Relaxed structures: CdMg2ZnO4

In CdMg2ZnO4, one Zn atom in 4 was replaced by Al, Ni or In. All runs used one cell of 32 atoms, in which the atoms and the lattice relaxed.

Al substituting for Zn in CdMg2ZnO4 (Amm2), 1 in 4, relaxed in PBEsol (VASP):
{"group": "Imm2", "cell": {"a": 7.915, "b": 13.259, "c": 8.197}, "sites": [["Al", "2b", 0, 0.5, 0.8229], ["Cd", "2a", 0, 0, 0.1766], ["Cd", "2b", 0, 0.5, 0.1878], ["Cd", "4d", 0, 0.2509, 0.1833], ["Mg", "8e", 0.1813, 0.1247, 0.5014], ["Mg", "8e", 0.1823, 0.3756, 0.508], ["O", "4c", 0.1775, 0.5, 0.9643], ["O", "4c", 0.1901, 0, 0.9792], ["O", "4d", 0, 0.1234, 0.3421], ["O", "4d", 0, 0.1258, 0.6796], ["O", "4d", 0, 0.3747, 0.3497], ["O", "4d", 0, 0.3875, 0.6965], ["O", "8e", 0.19, 0.2502, 0.9832], ["Zn", "2a", 0, 0, 0.8147], ["Zn", "4d", 0, 0.2483, 0.819]]}

In substituting for Zn in CdMg2ZnO4 (Amm2), 1 in 4, relaxed in PBEsol (VASP):
{"group": "Imm2", "cell": {"a": 7.915, "b": 13.423, "c": 8.315}, "sites": [["Cd", "2a", 0, 0, 0.1827], ["Cd", "2b", 0, 0.5, 0.1904], ["Cd", "4d", 0, 0.2464, 0.1812], ["In", "2b", 0, 0.5, 0.8129], ["Mg", "8e", 0.1783, 0.1262, 0.5087], ["Mg", "8e", 0.1833, 0.373, 0.497], ["O", "4c", 0.1917, 0, 0.9848], ["O", "4c", 0.1924, 0.5, 0.9899], ["O", "4d", 0, 0.1239, 0.6858], ["O", "4d", 0, 0.1239, 0.3459], ["O", "4d", 0, 0.369, 0.6753], ["O", "4d", 0, 0.3721, 0.3401], ["O", "8e", 0.1883, 0.2515, 0.9822], ["Zn", "2a", 0, 0, 0.8197], ["Zn", "4d", 0, 0.2466, 0.8184]]}
